Relaxed structures: Mg3PdGa3Sn2

In Mg3PdGa3Sn2, every Mg atom was replaced by Li, Ca, Zn or Cd. Each began in the structure of Mg3PdGa3Sn2, and the atoms and the lattice relaxed within its symmetry.

Mg3PdGa3Sn2 (P-62m), relaxed in PBEsol (GPAW):
{"group": "P-62m", "cell": {"a": 7.197, "c": 4.012}, "sites": [["Ga", "3g", 0, 0.767, 0.5], ["Mg", "3f", 0, 0.372, 0], ["Pd", "1a", 0, 0, 0], ["Sn", "2d", "1/3", "2/3", 0.5]]}

Mg3PdGa3Sn2 (P-62m), relaxed in r2SCAN (VASP):
{"group": "P-62m", "cell": {"a": 7.15, "c": 4.095}, "sites": [["Ga", "3g", 0, 0.7697, 0.5], ["Mg", "3f", 0, 0.3709, 0], ["Pd", "1a", 0, 0, 0], ["Sn", "2d", "1/3", "2/3", 0.5]]}

Li3PdGa3Sn2 (P-62m), relaxed in r2SCAN (VASP):
{"group": "P-62m", "cell": {"a": 7.523, "c": 3.251}, "sites": [["Ga", "3g", 0, 0.7348, 0.5], ["Li", "3f", 0, 0.3576, 0], ["Pd", "1a", 0, 0, 0], ["Sn", "2d", "1/3", "2/3", 0.5]]}

Zn3PdGa3Sn2 (P-62m), unstable to distortion according to a learned potential, relaxed in r2SCAN (VASP) (doubtful: it relaxed to a cell whose proportions differ from the given one's by over 8%):
{"group": "P-62m", "cell": {"a": 7.329, "c": 3.675}, "sites": [["Ga", "3g", 0, 0.7524, 0.5], ["Pd", "1a", 0, 0, 0], ["Sn", "2d", "1/3", "2/3", 0.5], ["Zn", "3f", 0, 0.3544, 0]]}

Cd3PdGa3Sn2 (P-62m), relaxed in r2SCAN (VASP):
{"group": "P-62m", "cell": {"a": 7.492, "c": 3.988}, "sites": [["Cd", "3f", 0, 0.369, 0], ["Ga", "3g", 0, 0.7678, 0.5], ["Pd", "1a", 0, 0, 0], ["Sn", "2d", "1/3", "2/3", 0.5]]}

Cd3PdGa3Sn2 (P-62m), held on the lattice of Mg3PdGa3Sn2, relaxed in PBEsol (GPAW):
{"group": "P-62m", "cell": {"a": 7.198, "c": 4.011}, "sites": [["Cd", "3f", 0, 0.3774, 0], ["Ga", "3g", 0, 0.7666, 0.5], ["Pd", "1a", 0, 0, 0], ["Sn", "2d", "1/3", "2/3", 0.5]]}

Cd3PdGa3Sn2 (P-62m), held on the lattice of Mg3PdGa3Sn2, relaxed in r2SCAN (VASP):
{"group": "P-62m", "cell": {"a": 7.151, "c": 4.095}, "sites": [["Cd", "3f", 0, 0.3791, 0], ["Ga", "3g", 0, 0.7695, 0.5], ["Pd", "1a", 0, 0, 0], ["Sn", "2d", "1/3", "2/3", 0.5]]}
